Crystal record: CdHg2Se2Te (Imm2)

CdHg2Se2Te was modelled from MgPb2Se2Te (Imm2; itself made from PbSe by substitution) by replacing Mg by Cd, then replacing Pb by Hg.

How was it computed?
The geometry is from PBEsol (VASP, 450 eV cutoff) under symmetry constraints. Values from the machine-learned potential MACE-MPA-0 follow a separate relaxation.

Computing times, on virtual CPUs of a shared server
Method | k-points | One run
PBEsol (VASP) | 9×9×9 | 4.7 min on 1 CPU
rSCAN (VASP) | 9×9×9 | 4 min on 6 CPUs
MACE-MPA-0 | n/a | under 1 s on 1 CPU
One run is the wall time to compute the 6-atom cell from scratch, at fixed geometry with those k-points, plus any analysis of its bands, orbitals and charges, which differs between methods.

A machine-learned potential finds that this structure, once disturbed, distorts and gains at least 86 meV per atom. The density of states is a broadened average over interpolated bands, and can be 20% or more from the value at the Fermi level itself.

Where are the atoms?
The crystal is orthorhombic (Imm2). Its primitive cell in POSCAR format:
CdHg2Se2Te
1.0
0 -4.0777 0
0 0 5.7745
-6.1933 2.0389 -2.8872
Cd Se Te Hg
1 2 1 2
Direct
0.6794 0.6794 0.3589
0.3287 0.8287 0.6575
0.667 0.167 0.334
0.0013 0.5013 0.0026
0.0015 0.0015 0.0029
0.3221 0.3221 0.6441

What does the calculation predict?
Method | Formation energy (eV/atom) | Volume per atom (Å³) | Density of states at E_F (states/eV per atom)
PBEsol | −0.178 | 24.31 | 0.48
MACE-MPA-0 | −0.172 | 26.22 | n/a

It has no band gap in PBEsol, and the states at the Fermi level are mainly Se p and Te p.

What is known of its stability?
At 0 K, MACE-MPA-0 finds a vibration that is very soft or unstable.